Relaxed structures: Sr5Ag2In

In Sr5Ag2In, one Sr atom in 20 (9-fold site) was replaced by Na, Ba or La. All runs used one cell of 32 atoms, in which the atoms and the lattice relaxed.

Sr5Ag2In (Fmmm), relaxed in r2SCAN:
{"group": "Fmmm", "cell": {"a": 12.144, "b": 12.161, "c": 15.923}, "sites": [["Ag", "8g", 0.1172, 0, 0.5], ["Ag", "8h", 0, 0.1173, 0], ["In", "8f", 0.25, 0.25, 0.25], ["Sr", "8e", 0.25, 0.25, 0], ["Sr", "16m", 0, 0.1724, 0.3574], ["Sr", "16n", 0.1725, 0, 0.1425]]}

Sr5Ag2In (Fmmm), relaxed in PBEsol:
{"group": "Fmmm", "cell": {"a": 11.968, "b": 11.991, "c": 15.613}, "sites": [["Ag", "8g", 0.1186, 0, 0.5], ["Ag", "8h", 0, 0.1187, 0], ["In", "8f", 0.25, 0.25, 0.25], ["Sr", "8e", 0.25, 0.25, 0], ["Sr", "16m", 0, 0.1711, 0.3577], ["Sr", "16n", 0.1711, 0, 0.1423]]}

Sr5Ag2In (Fmmm), relaxed in HSE06:
{"group": "Fmmm", "cell": {"a": 12.236, "b": 12.253, "c": 16.124}, "sites": [["Ag", "8g", 0.1179, 0, 0.5], ["Ag", "8h", 0, 0.1181, 0], ["In", "8f", 0.25, 0.25, 0.25], ["Sr", "8e", 0.25, 0.25, 0], ["Sr", "16m", 0, 0.1722, 0.3566], ["Sr", "16n", 0.1722, 0, 0.1434]]}

Na substituting for Sr (9-fold site) in Sr5Ag2In (Fmmm), 1 in 20, relaxed in r2SCAN:
32
Lattice="-4.2964 4.2831 -7.9082 4.2831 -4.2964 -7.9082 -8.5699 -8.5699 -0.0145" pbc="T T T"
Sr -5.784 -7.115 -13.57
Sr -2.81 -1.465 -13.553
In -8.582 -8.568 -11.871
In -4.273 -4.313 -11.891
Sr -5.76 -10.049 -10.188
Sr -2.815 -7.105 -10.197
Sr -7.07 -5.753 -10.165
Sr -1.499 -2.831 -10.163
Sr -5.835 -1.545 -10.227
Sr -2.831 1.458 -10.175
Ag -3.287 -9.583 -7.935
Sr -8.57 -8.575 -7.942
Ag -5.293 -7.577 -7.935
Ag -9.586 -5.296 -7.926
Ag -0.988 -5.277 -7.936
Ag -7.574 -3.285 -7.9
Ag 1.021 -3.269 -7.903
Ag -3.298 -1.034 -7.934
Ag -5.324 0.991 -7.934
Sr -0.087 -8.531 -7.801
Sr -4.242 -4.376 -7.801
Sr -5.694 -9.984 -5.656
Sr -7.109 -5.778 -5.662
Sr -5.769 -1.479 -5.699
Sr -2.826 1.463 -5.669
Na -2.824 -7.113 -5.644
Sr -1.458 -2.803 -5.645
In -8.562 -8.575 -3.963
In -4.307 -4.266 -3.983
Sr -5.747 -7.064 -2.257
Sr -2.824 -1.493 -2.255
Sr -8.569 -8.563 -0.034

Na substituting for Sr (9-fold site) in Sr5Ag2In (Fmmm), 1 in 20, relaxed in PBEsol:
32
Lattice="-4.2323 4.2291 -7.7559 4.2291 -4.2323 -7.7559 -8.4507 -8.4507 -0.0035" pbc="T T T"
Sr -5.683 -7.019 -13.305
Sr -2.773 -1.428 -13.296
In -4.209 -4.244 -11.65
In -8.455 -8.444 -11.632
Sr -5.661 -9.892 -9.976
Sr -2.782 -7.012 -9.987
Sr -6.98 -5.658 -9.961
Sr -1.457 -2.794 -9.962
Sr -5.73 -1.5 -10.018
Sr -2.798 1.433 -9.976
Ag -3.223 -9.455 -7.77
Sr -8.445 -8.45 -7.777
Ag -5.224 -7.453 -7.77
Ag -9.46 -5.229 -7.767
Ag -0.984 -5.214 -7.776
Ag -3.238 -1.024 -7.778
Ag -5.255 0.993 -7.778
Sr -0.068 -8.417 -7.661
Sr -4.187 -4.298 -7.661
Ag -7.453 -3.222 -7.741
Ag 1.021 -3.21 -7.748
Sr -5.675 -1.444 -5.578
Sr -2.793 1.437 -5.563
Sr -5.605 -9.836 -5.538
Na -2.789 -7.02 -5.534
Sr -7.017 -5.681 -5.549
Sr -1.427 -2.772 -5.54
In -8.443 -8.453 -3.876
In -4.242 -4.208 -3.895
Sr -5.657 -6.979 -2.205
Sr -2.793 -1.455 -2.206
Sr -8.448 -8.443 -0.021

Na substituting for Sr (9-fold site) in Sr5Ag2In (Fmmm), 1 in 20, relaxed in HSE06:
32
Lattice="-4.3334 4.3244 -7.9924 4.3244 -4.3334 -7.9924 -8.6406 -8.6406 -0.0099" pbc="T T T"
Sr -5.823 -7.179 -13.697
Sr -2.825 -1.471 -13.683
In -8.647 -8.636 -11.988
In -4.304 -4.347 -12.018
Sr -5.879 -1.55 -10.356
Sr -5.8 -10.129 -10.3
Sr -2.838 -7.167 -10.318
Sr -7.13 -5.795 -10.284
Sr -1.504 -2.857 -10.28
Sr -2.858 1.471 -10.297
Ag -3.298 -9.67 -8.014
Sr -8.639 -8.641 -8.023
Ag -5.341 -7.627 -8.014
Ag -9.671 -5.342 -8.008
Ag -1.005 -5.334 -8.008
Ag -7.628 -3.299 -7.983
Ag 1.036 -3.293 -7.983
Ag -3.318 -1.046 -8.019
Ag -5.375 1.011 -8.019
Sr -0.072 -8.612 -7.889
Sr -4.283 -4.401 -7.889
Sr -5.737 -10.066 -5.698
Na -2.844 -7.173 -5.691
Sr -7.175 -5.819 -5.704
Sr -1.466 -2.821 -5.69
Sr -5.812 -1.483 -5.739
Sr -2.851 1.478 -5.715
In -8.631 -8.643 -3.995
In -4.343 -4.3 -4.025
Sr -5.79 -7.126 -2.292
Sr -2.852 -1.499 -2.288
Sr -8.637 -8.634 -0.031

Ba substituting for Sr (9-fold site) in Sr5Ag2In (Fmmm), 1 in 20, relaxed in r2SCAN:
32
Lattice="-4.3121 4.3201 -7.9873 4.3201 -4.3121 -7.9873 -8.596 -8.596 0.0086" pbc="T T T"
Sr 0.01 0.001 -15.96
Sr -5.755 -7.121 -13.69
Sr -2.8 -1.479 -13.689
In -8.576 -8.582 -11.976
In -4.254 -4.304 -11.944
Sr -5.784 -10.1 -10.25
Sr -2.802 -7.118 -10.264
Sr -1.462 -2.802 -10.257
Sr -5.767 -1.451 -10.257
Sr -2.813 1.503 -10.256
Sr -7.115 -5.788 -10.247
Ag -3.293 -9.649 -8.018
Ag -5.333 -7.609 -8.018
Ag -9.604 -5.288 -7.978
Ag -0.978 -5.294 -8.003
Sr -4.301 -4.277 -8.016
Ag -7.59 -3.274 -8
Ag 1.022 -3.294 -7.976
Ag -3.291 -0.991 -7.981
Sr -0.003 0.006 -7.973
Ag -5.307 1.025 -7.981
Sr -5.806 -10.122 -5.711
Ba -2.823 -7.139 -5.69
Sr -7.125 -5.759 -5.703
Sr -1.482 -2.804 -5.702
Sr -5.786 -1.47 -5.699
Sr -2.816 1.501 -5.712
In -8.586 -8.58 -3.989
In -4.308 -4.258 -3.957
Sr -5.792 -7.119 -2.26
Sr -2.806 -1.466 -2.27
Sr -4.281 -4.305 -0.029

Ba substituting for Sr (9-fold site) in Sr5Ag2In (Fmmm), 1 in 20, relaxed in PBEsol:
32
Lattice="-4.2536 4.2497 -7.8253 4.2497 -4.2536 -7.8253 -8.4771 -8.4771 -0.0042" pbc="T T T"
Sr -5.681 -7.043 -13.429
Sr -2.785 -1.453 -13.422
In -8.469 -8.474 -11.747
In -4.205 -4.251 -11.71
Sr -5.698 -9.95 -10.055
Sr -2.787 -7.039 -10.055
Sr -7.035 -5.701 -10.048
Sr -1.44 -2.783 -10.048
Sr -5.682 -1.43 -10.046
Sr -2.793 1.459 -10.046
Ag -3.242 -9.524 -7.859
Ag -5.272 -7.494 -7.859
Ag -9.488 -5.237 -7.829
Ag -0.987 -5.238 -7.844
Sr -4.244 -4.233 -7.849
Ag -7.477 -3.226 -7.845
Ag 1.012 -3.239 -7.821
Ag -3.238 -1 -7.822
Sr -0.008 -0.001 -7.818
Ag -5.251 1.014 -7.822
Sr -4.252 4.243 -7.818
Sr -5.71 -9.962 -5.613
Ba -2.796 -7.048 -5.574
Sr -7.041 -5.679 -5.604
Sr -1.451 -2.783 -5.596
Sr -5.698 -1.446 -5.596
Sr -2.793 1.459 -5.601
In -8.472 -8.467 -3.921
In -4.249 -4.203 -3.885
Sr -5.699 -7.033 -2.223
Sr -2.781 -1.438 -2.223
Sr -4.232 -4.242 -0.024

Ba substituting for Sr (9-fold site) in Sr5Ag2In (Fmmm), 1 in 20, relaxed in HSE06:
32
Lattice="-4.3411 4.3552 -8.0883 4.3552 -4.3411 -8.0883 -8.6648 -8.6648 0.0152" pbc="T T T"
Sr 0.015 0.007 -16.162
Sr -5.796 -7.172 -13.844
Sr -2.822 -1.483 -13.847
In -8.64 -8.647 -12.12
In -4.288 -4.332 -12.095
Sr -5.824 -10.173 -10.388
Sr -2.823 -7.172 -10.405
Sr -7.171 -5.827 -10.388
Sr -1.469 -2.823 -10.401
Sr -5.805 -1.457 -10.395
Sr -2.833 1.515 -10.399
Ag -3.31 -9.727 -8.113
Ag -5.379 -7.658 -8.113
Ag -9.685 -5.337 -8.074
Ag -0.991 -5.339 -8.104
Sr -4.332 -4.309 -8.113
Ag -7.64 -3.292 -8.095
Ag 1.039 -3.309 -8.078
Ag -3.306 -1.005 -8.079
Sr 0 0.008 -8.074
Ag -5.353 1.043 -8.079
Sr -5.848 -10.196 -5.76
Sr -7.179 -5.803 -5.756
Sr -1.49 -2.829 -5.759
Sr -5.827 -1.479 -5.752
Sr -2.837 1.511 -5.768
Ba -2.843 -7.191 -5.746
In -8.655 -8.647 -4.032
In -4.339 -4.295 -4.006
Sr -5.834 -7.178 -2.3
Sr -2.83 -1.476 -2.313
Sr -4.316 -4.339 -0.025

La substituting for Sr (9-fold site) in Sr5Ag2In (Fmmm), 1 in 20, relaxed in r2SCAN:
32
Lattice="-4.2659 4.307 -7.9449 4.307 -4.2659 -7.9449 -8.5719 -8.5719 0.0446" pbc="T T T"
Sr -4.245 -4.254 -15.826
Sr -5.741 -7.068 -13.588
Sr -2.772 -1.427 -13.615
In -4.341 -4.215 -11.999
In 0.034 0.019 -11.902
Sr -2.764 -7.051 -10.179
Sr -7.069 -5.719 -10.202
Sr -1.477 -2.805 -10.201
Sr -5.758 -1.471 -10.208
Sr -2.795 1.491 -10.21
Sr -5.722 -10.009 -10.138
Ag -3.223 -9.517 -7.867
Sr -8.549 -8.552 -7.908
Ag -5.231 -7.509 -7.867
Ag -9.565 -5.278 -7.92
Ag -1.006 -5.292 -7.882
Sr -4.275 -4.266 -7.881
Ag -7.555 -3.269 -7.908
Ag 1.021 -3.266 -7.944
Ag -3.269 -0.989 -7.93
Ag -5.275 1.017 -7.93
La -2.735 -7.022 -5.707
Sr -1.448 -2.792 -5.671
Sr -2.797 1.49 -5.655
Sr -5.722 -10.008 -5.611
Sr -7.088 -5.762 -5.643
Sr -5.751 -1.465 -5.647
In -4.235 -4.362 -4.054
In -0.002 0.014 -3.957
Sr -5.74 -7.09 -2.257
Sr -2.826 -1.498 -2.256
Sr -8.572 -8.57 0.037

La substituting for Sr (9-fold site) in Sr5Ag2In (Fmmm), 1 in 20, relaxed in PBEsol:
32
Lattice="-4.2134 4.245 -7.7795 4.245 -4.2134 -7.7795 -8.4504 -8.4504 0.0341" pbc="T T T"
Sr -4.196 -4.203 -15.506
Sr -5.653 -6.988 -13.315
Sr -2.754 -1.405 -13.337
In -4.283 -4.165 -11.752
In 0.027 0.012 -11.655
Sr -2.743 -6.972 -9.965
Sr -6.988 -5.628 -9.994
Sr -1.447 -2.784 -9.983
Sr -5.673 -1.443 -10.003
Sr -2.776 1.453 -9.992
Sr -5.632 -9.861 -9.93
Sr -8.43 -8.434 -7.75
Ag -9.446 -5.217 -7.76
Ag 1.017 -3.212 -7.777
Ag -3.216 -0.99 -7.77
Ag -5.219 1.014 -7.77
Ag -3.167 -9.403 -7.71
Ag -5.174 -7.396 -7.71
Ag -1.007 -5.237 -7.718
Sr -4.219 -4.212 -7.727
Ag -7.44 -3.211 -7.748
La -2.721 -6.951 -5.604
Sr -1.421 -2.77 -5.558
Sr -5.628 -9.857 -5.509
Sr -7.003 -5.669 -5.535
Sr -5.66 -1.43 -5.539
Sr -2.772 1.457 -5.543
In -4.181 -4.298 -3.973
In -0.003 0.011 -3.875
Sr -5.644 -7.003 -2.214
Sr -2.8 -1.462 -2.203
Sr -8.45 -8.446 0.029

La substituting for Sr (9-fold site) in Sr5Ag2In (Fmmm), 1 in 20, relaxed in HSE06:
32
Lattice="-4.2911 4.3385 -8.0492 4.3385 -4.2911 -8.0492 -8.6361 -8.6361 0.0517" pbc="T T T"
Sr -4.275 -4.273 -16.02
Sr -2.793 -1.429 -13.779
Sr -5.781 -7.115 -13.747
In -4.384 -4.238 -12.169
In 0.038 0.021 -12.063
Sr -1.485 -2.824 -10.352
Sr -2.812 1.503 -10.363
Sr -5.763 -10.078 -10.286
Sr -2.784 -7.099 -10.319
Sr -7.117 -5.756 -10.345
Sr -5.793 -1.478 -10.346
Ag 1.036 -3.279 -8.052
Sr 0.027 0.022 -8.057
Ag -3.243 -9.584 -7.96
Ag -5.269 -7.557 -7.96
Ag -9.638 -5.323 -8.022
Ag -1.019 -5.333 -7.981
Sr -4.296 -4.299 -7.971
Ag -7.601 -3.286 -8.003
Ag -3.281 -1.001 -8.029
Ag -5.316 1.034 -8.029
La -2.753 -7.068 -5.753
Sr -5.759 -10.074 -5.663
Sr -7.139 -5.805 -5.697
Sr -1.452 -2.816 -5.73
Sr -5.787 -1.472 -5.699
Sr -2.815 1.5 -5.717
In -4.261 -4.408 -4.12
In -0.003 0.015 -4.013
Sr -5.78 -7.141 -2.296
Sr -2.848 -1.508 -2.303
Sr -0.002 0.003 -0.007
